Relaxed structures: YSiGe

In YSiGe, every Si atom was replaced by Ga or Sn. Each began in the structure of YSiGe, and the atoms and the lattice relaxed within its symmetry.

YSiGe (P63/mmc), unstable to distortion according to a learned potential, relaxed in PBEsol:
{"group": "P6_3/mmc", "cell": {"a": 4.221, "c": 7.706}, "sites": [["Ge", "2d", "1/3", "2/3", 0.75], ["Si", "2c", "1/3", "2/3", 0.25], ["Y", "2a", 0, 0, 0]]}

YSiGe (P63/mmc), unstable to distortion according to a learned potential, relaxed in HSE06:
{"group": "P6_3/mmc", "cell": {"a": 4.264, "c": 7.76}, "sites": [["Ge", "2d", "1/3", "2/3", 0.75], ["Si", "2c", "1/3", "2/3", 0.25], ["Y", "2a", 0, 0, 0]]}

YGaGe (P63/mmc), unstable to distortion according to a learned potential, relaxed in PBEsol:
{"group": "P6_3/mmc", "cell": {"a": 4.179, "c": 7.909}, "sites": [["Ga", "2c", "1/3", "2/3", 0.25], ["Ge", "2d", "1/3", "2/3", 0.75], ["Y", "2a", 0, 0, 0]]}

YGaGe (P63/mmc), unstable to distortion according to a learned potential, relaxed in r2SCAN+SOC:
{"group": "P6_3/mmc", "cell": {"a": 4.187, "c": 8.108}, "sites": [["Ga", "2c", "1/3", "2/3", 0.25], ["Ge", "2d", "1/3", "2/3", 0.75], ["Y", "2a", 0, 0, 0]]}

YGaGe (P63/mmc), unstable to distortion according to a learned potential, relaxed in HSE06:
{"group": "P6_3/mmc", "cell": {"a": 4.192, "c": 8.068}, "sites": [["Ga", "2c", "1/3", "2/3", 0.25], ["Ge", "2d", "1/3", "2/3", 0.75], ["Y", "2a", 0, 0, 0]]}

YSnGe (P63/mmc), unstable to distortion according to a learned potential, relaxed in r2SCAN:
{"group": "P6_3/mmc", "cell": {"a": 4.652, "c": 7.935}, "sites": [["Ge", "2d", "1/3", "2/3", 0.75], ["Sn", "2c", "1/3", "2/3", 0.25], ["Y", "2a", 0, 0, 0]]}

YSnGe (P63/mmc), unstable to distortion according to a learned potential, relaxed in PBEsol:
{"group": "P6_3/mmc", "cell": {"a": 4.631, "c": 7.762}, "sites": [["Ge", "2d", "1/3", "2/3", 0.75], ["Sn", "2c", "1/3", "2/3", 0.25], ["Y", "2a", 0, 0, 0]]}

YSnGe (P63/mmc), unstable to distortion according to a learned potential, relaxed in r2SCAN+SOC:
{"group": "P6_3/mmc", "cell": {"a": 4.653, "c": 7.929}, "sites": [["Ge", "2d", "1/3", "2/3", 0.75], ["Sn", "2c", "1/3", "2/3", 0.25], ["Y", "2a", 0, 0, 0]]}

YSnGe (P63/mmc), unstable to distortion according to a learned potential, relaxed in HSE06:
{"group": "P6_3/mmc", "cell": {"a": 4.671, "c": 7.886}, "sites": [["Ge", "2d", "1/3", "2/3", 0.75], ["Sn", "2c", "1/3", "2/3", 0.25], ["Y", "2a", 0, 0, 0]]}

YGaGe (P63/mmc), held on the lattice of YSiGe, relaxed in r2SCAN:
{"group": "P6_3/mmc", "cell": {"a": 4.23, "c": 7.889}, "sites": [["Ga", "2c", "1/3", "2/3", 0.25], ["Ge", "2d", "1/3", "2/3", 0.75], ["Y", "2a", 0, 0, 0]]}

YGaGe (P63/mmc), held on the lattice of YSiGe, relaxed in PBEsol:
{"group": "P6_3/mmc", "cell": {"a": 4.221, "c": 7.706}, "sites": [["Ga", "2c", "1/3", "2/3", 0.25], ["Ge", "2d", "1/3", "2/3", 0.75], ["Y", "2a", 0, 0, 0]]}

YGaGe (P63/mmc), held on the lattice of YSiGe, relaxed in r2SCAN+SOC:
{"group": "P6_3/mmc", "cell": {"a": 4.23, "c": 7.887}, "sites": [["Ga", "2c", "1/3", "2/3", 0.25], ["Ge", "2d", "1/3", "2/3", 0.75], ["Y", "2a", 0, 0, 0]]}

YGaGe (P63/mmc), held on the lattice of YSiGe, relaxed in HSE06:
{"group": "P6_3/mmc", "cell": {"a": 4.264, "c": 7.76}, "sites": [["Ga", "2c", "1/3", "2/3", 0.25], ["Ge", "2d", "1/3", "2/3", 0.75], ["Y", "2a", 0, 0, 0]]}
